Relaxed structures: Co4ZnGa3

One point defect at a time was put into Co4ZnGa3: Co vacancy (next to 4 Ga and 4 Zn); Ga-on-Co antisite (next to 4 Ga and 4 Zn). The perfect cell has 32 atoms. Its lattice was held, and the atoms relaxed.

A neutral Co vacancy (next to 4 Ga and 4 Zn) in Co4ZnGa3 (P4/mmm), 32-atom cell, relaxed in PBEsol:
{"group": "I4mm", "cell": {"a": 5.673, "c": 22.663}, "sites": [["Co", "2a", 0, 0, 0.1886], ["Co", "2a", 0, 0, 0.3126], ["Co", "2a", 0, 0, 0.4377], ["Co", "2a", 0, 0, 0.5635], ["Co", "2a", 0, 0, 0.687], ["Co", "2a", 0, 0, 0.8119], ["Co", "2a", 0, 0, 0.9337], ["Co", "4b", 0, 0.5, 0.0641], ["Co", "4b", 0, 0.5, 0.1859], ["Co", "4b", 0, 0.5, 0.3122], ["Co", "4b", 0, 0.5, 0.4379], ["Ga", "8c", 0.2446, 0.2446, 0.1223], ["Ga", "8c", 0.2482, 0.2482, 0.3767], ["Ga", "8c", 0.2492, 0.2492, 0.7496], ["Zn", "8c", 0.2424, 0.2424, 0.0015]]}

A neutral Ga-on-Co antisite (next to 4 Ga and 4 Zn) in Co4ZnGa3 (P4/mmm), 32-atom cell, spin-polarized, relaxed in PBEsol:
{"group": "I4mm", "cell": {"a": 5.673, "c": 22.663}, "sites": [["Co", "2a", 0, 0, 0.1878], ["Co", "2a", 0, 0, 0.3134], ["Co", "2a", 0, 0, 0.4302], ["Co", "2a", 0, 0, 0.5675], ["Co", "2a", 0, 0, 0.6914], ["Co", "2a", 0, 0, 0.8117], ["Co", "2a", 0, 0, 0.9396], ["Co", "4b", 0, 0.5, 0.0646], ["Co", "4b", 0, 0.5, 0.1884], ["Co", "4b", 0, 0.5, 0.3124], ["Co", "4b", 0, 0.5, 0.4352], ["Ga", "2a", 0, 0, 0.0525], ["Ga", "8c", 0.2457, 0.2457, 0.8757], ["Ga", "8c", 0.246, 0.246, 0.6268], ["Ga", "8c", 0.2479, 0.2479, 0.251], ["Zn", "8c", 0.2334, 0.2334, 0.4977]]}
